Magnetic moments of LiFeNbO4 (P4322)

The starting structure is Materials Project mp-756415.

VASP relaxed the atoms and the lattice in PBE+U, with PBE PAW potentials (Li_sv, O, Fe_pv, Nb_pv), a 520 eV cutoff, Gaussian smearing of 0.05 eV, U = 5.3 eV on Fe d and 4×4×3 k-points along the computed cell's own vectors. r2SCAN was run once at that geometry, with no U, from the same starting spins. The spins are collinear and spin–orbit coupling is left out, so no moment has an orbital part. An atom's moment is the part within a sphere round it, so the atoms' moments needn't add up to the cell's. In a test, such moments on V to Ni lay typically 0.2 to 0.4 μB from measured ordered moments. In a test, a search of spin orders like the one below ended with antiparallel spins for three in four known antiferromagnets, and with parallel ones for seven in eight ferromagnets.

Computing times, on virtual CPUs of a shared Intel Xeon server
Method | k-points | Work | Runs | Total CPU time
PBE+U (VASP) | 4×4×3 | 1 cell of 28 atoms, relaxed | 7 | 12 h
r2SCAN (VASP) | 4×4×3 | 1 cell of 28 atoms, fixed geometry | 1 | 2 h
A total includes any relaxation, mostly from another method's geometry, and further runs for band edges, spin states, other properties or references, whose cells and meshes can differ.

The PBE+U formation energy is against the pure elements, each relaxed by the same method but with no U on Fe. It includes the fitted corrections of Wang et al. (2021) that the Materials Project uses: −0.687 eV for each O and −2.256 eV for each Fe. In a test on known compounds, such values lay typically 0.05 eV per atom from measured enthalpies, and over 0.18 in one case of ten. It doesn't show whether the crystal is stable against other compounds.

The crystal is tetragonal (P4322). Its 28-atom cell in POSCAR format:
LiFeNbO4
1.0
6.3006 0 0
0 6.3006 0
0 0 8.3384
Li O Fe Nb
4 16 4 4
Direct
0.5 0.7171 0
0.5 0.2829 0.5
0.7171 0.5 0.25
0.2829 0.5 0.75
0.5261 0.7644 0.258
0.5261 0.2356 0.242
0.7644 0.5261 0.992
0.7644 0.4739 0.508
0.7691 0.977 0.0126
0.7691 0.023 0.4874
0.977 0.7691 0.2374
0.977 0.2309 0.2626
0.023 0.7691 0.7626
0.023 0.2309 0.7374
0.2309 0.023 0.5126
0.2309 0.977 0.9874
0.2356 0.5261 0.008
0.2356 0.4739 0.492
0.4739 0.7644 0.742
0.4739 0.2356 0.758
0.7568 0.7568 0.625
0.7568 0.2432 0.875
0.2432 0.7568 0.375
0.2432 0.2432 0.125
0.7156 0 0.25
0 0.7156 0
0 0.2844 0.5
0.2844 0 0.75

Spin moments in μB, in the same order of atoms:
PBE+U: 0.00 0.00 0.00 0.00 −0.01 0.01 −0.01 0.01 −0.02 0.02 −0.02 0.02 0.02 −0.02 −0.02 0.02 0.01 −0.01 0.01 −0.01 3.72 −3.72 −3.72 3.72 0.00 0.00 0.00 0.00
r2SCAN: 0.00 0.00 0.00 0.00 −0.04 0.04 −0.04 0.04 −0.05 0.05 −0.05 0.05 0.05 −0.05 −0.05 0.05 0.04 −0.04 0.04 −0.04 3.60 −3.60 −3.60 3.60 0.00 0.00 0.00 0.00

Property | Method and value
Net spin moment of the 28-atom cell | PBE+U gives 0.00 μB, r2SCAN gives 0.00 μB
Formation energy | PBE+U gives −2.506 eV/atom
Volume | PBE+U gives 11.82 Å³ per atom

In PBE+U the state given has antiparallel spins that cancel, and a gap at the computed k-points. Its spins started with sizes of 5 μB on Fe. The crystal was first relaxed from a start with parallel spins, and two other patterns of signs were then tried at that geometry. The lower lay 5 meV per atom of Fe below the first state, so it was relaxed in its turn and is the one given. The first had parallel spins, with a net moment of 16.00 μB for this cell. So small a difference leaves the true order open. The relaxation kept the symmetry of the atoms and their starting spins. Any distortions of under 0.02 Å were then averaged out.